Relaxed structures: TiGaAl

In TiGaAl, one Ti atom in 8 was replaced by Mn, Zr or Nb. All runs used one cell of 24 atoms, in which the atoms and the lattice relaxed.

TiGaAl (I41/amd), relaxed in HSE06:
{"group": "I4_1/amd", "origin": 2, "cell": {"a": 3.944, "c": 24.024}, "sites": [["Al", "8e", 0, 0.25, 0.2872], ["Ga", "8e", 0, 0.25, 0.1251], ["Ti", "8e", 0, 0.25, 0.7979]]}

TiGaAl (I41/amd), relaxed in HISS:
{"group": "I4_1/amd", "origin": 2, "cell": {"a": 3.929, "c": 23.866}, "sites": [["Al", "8e", 0, 0.25, 0.7874], ["Ga", "8e", 0, 0.25, 0.1251], ["Ti", "8e", 0, 0.25, 0.2977]]}

Mn substituting for Ti in TiGaAl (I41/amd), 1 in 8, spin-polarized, relaxed in r2SCAN:
24
Lattice="-3.9432 3.9284 0 -3.9439 -3.9291 0 -1.9719 -1.9645 11.9984" pbc="T T T"
Ti -3.944 -3.929 1.814
Ti -3.944 0 1.844
Al -5.915 -1.965 2.098
Al -1.972 -1.965 2.1
Al -5.923 -0.002 3.896
Al -1.965 0.002 3.896
Ti -3.94 -1.955 4.166
Ti -3.947 1.954 4.166
Ga -3.944 -3.929 6.012
Ga -5.915 -1.965 5.992
Ga -1.972 -1.965 6.02
Ga -3.944 0 6.017
Ti -7.869 -1.966 7.861
Ti -3.962 -1.964 7.861
Al -5.915 -3.939 8.123
Al -5.916 0.009 8.123
Al -3.944 -3.929 9.917
Al -3.944 0 9.918
Mn -1.972 -1.965 10.124
Ti -5.915 -1.965 10.167
Ga -5.917 -3.943 11.958
Ga -7.9 -1.965 11.974
Ga -3.931 -1.965 11.974
Ga -5.914 0.013 11.958

Mn substituting for Ti in TiGaAl (I41/amd), 1 in 8, spin-polarized, relaxed in PBEsol:
24
Lattice="-3.9188 3.9032 0 -3.9193 -3.9037 0 -1.9596 -1.9518 11.9296" pbc="T T T"
Ti -3.919 -3.904 1.812
Ti -3.919 0 1.813
Al -5.879 -1.952 2.075
Al -1.96 -1.952 2.076
Al -5.882 -0.001 3.876
Al -1.956 0.001 3.876
Ti -3.917 -1.945 4.14
Ti -3.921 1.945 4.14
Ga -3.919 -3.904 5.985
Ga -5.879 -1.952 5.962
Ga -1.96 -1.952 5.986
Ga -3.919 0 5.987
Ti -7.811 -1.953 7.822
Ti -3.947 -1.951 7.822
Al -5.878 -3.932 8.091
Al -5.879 0.028 8.091
Al -3.919 -3.904 9.864
Al -3.919 0 9.864
Ti -5.879 -1.952 10.1
Mn -1.96 -1.952 10.103
Ga -5.88 -3.926 11.876
Ga -7.858 -1.953 11.89
Ga -3.9 -1.951 11.89
Ga -5.878 0.022 11.876

Mn substituting for Ti in TiGaAl (I41/amd), 1 in 8, spin-polarized, relaxed in HSE06:
24
Lattice="-3.9546 3.9364 0 -3.9559 -3.9377 0 -1.9779 -1.9688 12.0215" pbc="T T T"
Ga -5.931 0 0.002
Ga -1.98 -0.002 0.002
Ti -3.956 -3.938 1.815
Ti -3.955 -0.001 1.888
Al -5.933 -1.969 2.112
Al -1.978 -1.969 2.117
Al -5.946 -0.003 3.903
Al -1.964 0.002 3.903
Ti -3.951 -1.955 4.163
Ti -3.96 1.954 4.163
Ga -3.956 -3.938 6.012
Ga -5.933 -1.969 5.992
Ga -1.978 -1.969 6.03
Ga -3.955 -0.001 6.02
Ti -7.891 -1.971 7.876
Ti -3.976 -1.968 7.876
Al -5.933 -3.938 8.121
Al -5.933 -0.001 8.121
Al -3.956 -3.938 9.923
Al -3.955 -0.001 9.924
Mn -1.978 -1.969 10.121
Ti -5.933 -1.969 10.18
Ga -5.934 -3.94 11.997
Ga -5.932 0.001 11.997

Mn substituting for Ti in TiGaAl (I41/amd), 1 in 8, spin-polarized, relaxed in HISS:
24
Lattice="-3.9441 3.9212 0 -3.9455 -3.9226 0 -1.9727 -1.9613 11.9609" pbc="T T T"
Ga -5.907 0.001 0.01
Ga -1.982 -0.002 0.01
Ti -3.946 -3.923 1.81
Ti -3.945 -0.001 1.889
Al -5.918 -1.962 2.099
Al -1.973 -1.961 2.103
Al -5.929 -0.003 3.888
Al -1.961 0.002 3.888
Ti -3.942 -1.951 4.135
Ti -3.948 1.95 4.135
Ga -3.945 -3.923 5.975
Ga -5.918 -1.962 5.954
Ga -1.973 -1.961 5.998
Ga -3.945 -0.001 5.98
Ti -7.868 -1.964 7.836
Ti -3.967 -1.96 7.836
Al -5.917 -3.924 8.071
Al -5.918 0 8.071
Al -3.945 -3.923 9.874
Al -3.945 -0.001 9.875
Ti -5.918 -1.962 10.124
Mn -1.973 -1.961 10.076
Ga -5.919 -3.921 11.946
Ga -5.916 -0.003 11.946

Zr substituting for Ti in TiGaAl (I41/amd), 1 in 8, relaxed in r2SCAN:
24
Lattice="-3.9647 3.9669 0 -3.9648 -3.9669 0 -1.9824 -1.9835 12.1205" pbc="T T T"
Ga -3.965 -1.948 0.053
Ga -5.917 0 0.061
Ga -2.013 0 0.061
Ga -3.964 1.948 0.053
Ti -3.965 -3.967 1.87
Ti -3.965 0 1.902
Al -5.947 -1.983 2.146
Al -1.982 -1.983 2.145
Al -5.95 0 3.938
Al -1.979 0 3.938
Ti -3.964 -1.984 4.203
Ti -3.966 1.983 4.203
Ga -3.965 -3.967 6.044
Ga -5.947 -1.983 6.033
Ga -1.982 -1.983 6.034
Ga -3.965 0 6.046
Ti -7.927 -1.983 7.868
Ti -3.968 -1.984 7.868
Al -5.947 -3.943 8.14
Al -5.947 -0.024 8.14
Al -3.965 -3.967 9.958
Al -3.965 0 9.958
Ti -5.947 -1.983 10.271
Zr -1.982 -1.983 10.271

Zr substituting for Ti in TiGaAl (I41/amd), 1 in 8, relaxed in PBEsol:
24
Lattice="-3.9446 3.9475 0 -3.9447 -3.9475 0 -1.9723 -1.9738 12.0706" pbc="T T T"
Ga -3.945 -1.94 0.047
Ga -3.945 1.94 0.047
Ga -5.889 0 0.059
Ga -2 0 0.059
Ti -3.945 -3.948 1.861
Ti -3.945 0 1.892
Al -5.917 -1.974 2.133
Al -1.972 -1.974 2.132
Al -5.92 0 3.926
Al -1.969 0 3.926
Ti -3.944 -1.973 4.186
Ti -3.946 1.973 4.186
Ga -3.945 -3.948 6.022
Ga -5.917 -1.974 6.007
Ga -1.972 -1.974 6.008
Ga -3.945 0 6.024
Ti -7.887 -1.973 7.838
Ti -3.946 -1.974 7.838
Al -5.917 -3.923 8.104
Al -5.917 -0.025 8.104
Al -3.945 -3.948 9.924
Al -3.945 0 9.925
Ti -5.917 -1.974 10.23
Zr -1.972 -1.974 10.226

Zr substituting for Ti in TiGaAl (I41/amd), 1 in 8, relaxed in HSE06:
24
Lattice="-3.9681 3.969 0 -3.9681 -3.969 0 -1.9841 -1.9845 12.0983" pbc="T T T"
Ga -3.968 -1.952 0.054
Ga -5.921 0 0.058
Ga -2.015 0 0.058
Ga -3.968 1.952 0.054
Ti -3.968 -3.969 1.879
Ti -3.968 0 1.908
Al -5.952 -1.984 2.145
Al -1.984 -1.984 2.143
Al -5.954 0 3.928
Al -1.982 0 3.928
Ti -3.967 -1.986 4.182
Ti -3.969 1.986 4.182
Ga -3.968 -3.969 6.03
Ga -5.952 -1.984 6.025
Ga -1.984 -1.984 6.027
Ga -3.968 0 6.031
Ti -7.929 -1.984 7.865
Ti -3.975 -1.985 7.865
Al -5.952 -3.947 8.129
Al -5.952 -0.022 8.129
Al -3.968 -3.969 9.941
Al -3.968 0 9.941
Ti -5.952 -1.984 10.237
Zr -1.984 -1.984 10.243

Zr substituting for Ti in TiGaAl (I41/amd), 1 in 8, relaxed in HISS:
24
Lattice="-3.9557 3.9552 0 -3.9556 -3.9552 0 -1.9778 -1.9776 12.0193" pbc="T T T"
Ga -3.957 -1.944 0.059
Ga -5.899 0.001 0.057
Ga -2.012 -0.001 0.057
Ga -3.954 1.944 0.059
Ti -3.956 -3.955 1.871
Ti -3.956 0 1.901
Al -5.933 -1.978 2.127
Al -1.978 -1.978 2.126
Al -5.936 0 3.906
Al -1.976 0 3.906
Ti -3.955 -1.98 4.149
Ti -3.957 1.98 4.149
Ga -3.956 -3.955 5.986
Ga -5.933 -1.978 5.988
Ga -1.978 -1.978 5.991
Ga -3.956 0 5.987
Ti -7.902 -1.977 7.816
Ti -3.965 -1.978 7.816
Al -5.934 -3.935 8.071
Al -5.933 -0.02 8.071
Al -3.956 -3.955 9.88
Al -3.956 0 9.88
Ti -5.933 -1.978 10.165
Zr -1.978 -1.978 10.175

Nb substituting for Ti in TiGaAl (I41/amd), 1 in 8, relaxed in r2SCAN:
24
Lattice="-3.9394 3.9377 0 -3.9396 -3.9379 0 -1.9698 -1.9689 12.0915" pbc="T T T"
Ga -3.939 -1.955 0.026
Ga -5.893 -0.001 0.031
Ga -1.986 0.001 0.031
Ga -3.94 1.955 0.026
Ti -3.94 -3.938 1.857
Ti -3.94 0 1.859
Al -5.909 -1.969 2.13
Al -1.97 -1.969 2.129
Al -5.911 0.001 3.924
Al -1.968 -0.002 3.924
Ti -3.942 -1.968 4.193
Ti -3.938 1.968 4.193
Ga -3.94 -3.938 6.042
Ga -5.909 -1.969 6.028
Ga -1.97 -1.969 6.026
Ga -3.94 0 6.042
Ti -7.874 -1.969 7.873
Ti -3.945 -1.969 7.873
Al -5.909 -3.933 8.152
Al -5.909 -0.005 8.152
Al -3.94 -3.938 9.948
Al -3.94 0 9.948
Ti -5.909 -1.969 10.238
Nb -1.97 -1.969 10.268

Nb substituting for Ti in TiGaAl (I41/amd), 1 in 8, relaxed in PBEsol:
24
Lattice="-3.9203 3.9199 0 -3.9204 -3.92 0 -1.9602 -1.96 12.0477" pbc="T T T"
Ga -3.922 -1.946 0.024
Ga -5.865 0.002 0.031
Ga -1.976 -0.002 0.031
Ga -3.918 1.946 0.024
Ti -3.92 -3.92 1.85
Ti -3.92 0 1.852
Al -5.881 -1.96 2.119
Al -1.96 -1.96 2.118
Al -5.882 0.001 3.914
Al -1.959 -0.002 3.914
Ti -3.923 -1.959 4.179
Ti -3.918 1.959 4.179
Ga -3.92 -3.92 6.022
Ga -5.881 -1.96 6.005
Ga -1.96 -1.96 6.003
Ga -3.92 0 6.022
Ti -7.835 -1.96 7.845
Ti -3.926 -1.96 7.845
Al -5.88 -3.915 8.119
Al -5.881 -0.005 8.119
Al -3.92 -3.92 9.917
Al -3.92 0 9.917
Ti -5.881 -1.96 10.2
Nb -1.96 -1.96 10.23

Nb substituting for Ti in TiGaAl (I41/amd), 1 in 8, relaxed in HSE06:
24
Lattice="-3.9435 3.9392 0 -3.9435 -3.9393 0 -1.9718 -1.9696 12.0705" pbc="T T T"
Ga -3.945 -1.958 0.027
Ga -5.899 0 0.029
Ga -1.988 0 0.029
Ga -3.942 1.958 0.027
Ti -3.944 -3.939 1.866
Ti -3.944 0 1.865
Al -5.915 -1.97 2.129
Al -1.972 -1.97 2.127
Al -5.916 0.001 3.914
Al -1.971 -0.001 3.914
Ti -3.945 -1.969 4.174
Ti -3.942 1.969 4.174
Ga -3.944 -3.939 6.03
Ga -5.915 -1.97 6.019
Ga -1.972 -1.97 6.017
Ga -3.943 0 6.029
Ti -7.879 -1.97 7.869
Ti -3.951 -1.97 7.869
Al -5.915 -3.934 8.142
Al -5.915 -0.005 8.142
Al -3.944 -3.939 9.931
Al -3.944 0 9.931
Ti -5.915 -1.97 10.207
Nb -1.972 -1.97 10.244

Nb substituting for Ti in TiGaAl (I41/amd), 1 in 8, relaxed in HISS:
24
Lattice="-3.9309 3.9252 0 -3.9308 -3.9251 0 -1.9654 -1.9626 11.9895" pbc="T T T"
Ga -3.935 -1.951 0.031
Ga -5.878 0.003 0.028
Ga -1.983 -0.003 0.028
Ga -3.927 1.951 0.031
Ti -3.931 -3.925 1.859
Ti -3.931 0 1.859
Al -5.896 -1.963 2.111
Al -1.965 -1.963 2.11
Al -5.897 0.001 3.891
Al -1.964 -0.001 3.891
Ti -3.931 -1.963 4.141
Ti -3.931 1.963 4.141
Ga -3.931 -3.925 5.985
Ga -5.896 -1.963 5.98
Ga -1.965 -1.963 5.98
Ga -3.931 0 5.984
Ti -7.852 -1.962 7.819
Ti -3.941 -1.963 7.819
Al -5.896 -3.92 8.082
Al -5.896 -0.005 8.082
Al -3.931 -3.925 9.87
Al -3.931 0 9.869
Ti -5.896 -1.963 10.134
Nb -1.965 -1.963 10.171
